Relaxed structures: YCuO2

In YCuO2, a fraction x of the Y atoms was replaced by Ga. Every composition used one cell of 16 atoms with 4 of these sites, and the atoms and the lattice relaxed.

Y3GaCu4O8 (C2/m), relaxed in PBEsol (Quantum ESPRESSO):
{"group": "C2/m", "cell": {"a": 23.296, "b": 3.399, "c": 5.853, "beta": 104.44}, "sites": [["Cu", "4i", 0.1212, 0, 0.4156], ["Cu", "4i", 0.124, 0.5, 0.9888], ["Ga", "2a", 0, 0, 0], ["O", "4i", 0.0407, 0, 0.3398], ["O", "4i", 0.0438, 0.5, 0.9027], ["O", "4i", 0.2009, 0, 0.5214], ["O", "4i", 0.2043, 0.5, 0.0513], ["Y", "2d", 0, 0.5, 0.5], ["Y", "4i", 0.2439, 0.5, 0.7439]]}

YGaCu2O4 (Imm2), relaxed in PBEsol (Quantum ESPRESSO):
{"group": "Imm2", "cell": {"a": 3.263, "b": 22.62, "c": 5.633}, "sites": [["Cu", "2a", 0, 0, 0.6256], ["Cu", "2b", 0, 0.5, 0.7204], ["Cu", "4d", 0, 0.2502, 0.329], ["Ga", "4d", 0, 0.3736, 0.9995], ["O", "4d", 0, 0.0804, 0.638], ["O", "4d", 0, 0.1704, 0.3577], ["O", "4d", 0, 0.3304, 0.3023], ["O", "4d", 0, 0.4196, 0.7018], ["Y", "4d", 0, 0.1237, 0.9988]]}

YGa3Cu4O8 (C2/m), relaxed in PBEsol (Quantum ESPRESSO):
{"group": "C2/m", "cell": {"a": 23.416, "b": 3.113, "c": 5.391, "beta": 103.17}, "sites": [["Cu", "4i", 0.1271, 0.5, 0.2696], ["Cu", "4i", 0.1279, 0, 0.8233], ["Ga", "2a", 0, 0, 0], ["Ga", "4i", 0.2492, 0.5, 0.7486], ["O", "4i", 0.0468, 0.5, 0.1857], ["O", "4i", 0.0481, 0, 0.7466], ["O", "4i", 0.2078, 0.5, 0.3735], ["O", "4i", 0.2079, 0, 0.8761], ["Y", "2d", 0, 0.5, 0.5]]}

GaCuO2 (Cmcm), relaxed in r2SCAN (VASP):
{"group": "Cmcm", "cell": {"a": 2.973, "b": 5.15, "c": 11.463}, "sites": [["Cu", "4c", 0, 0.334, 0.25], ["Ga", "4a", 0, 0, 0], ["O", "8f", 0, 0.3334, 0.0881]]}

GaCuO2 (started in Cmcm), relaxed in PBEsol (Quantum ESPRESSO):
{"group": "P6_3/mmc", "cell": {"a": 2.969, "c": 11.422}, "sites": [["Cu", "2c", "1/3", "2/3", 0.25], ["Ga", "2a", 0, 0, 0], ["O", "4f", "1/3", "2/3", 0.0887]]}
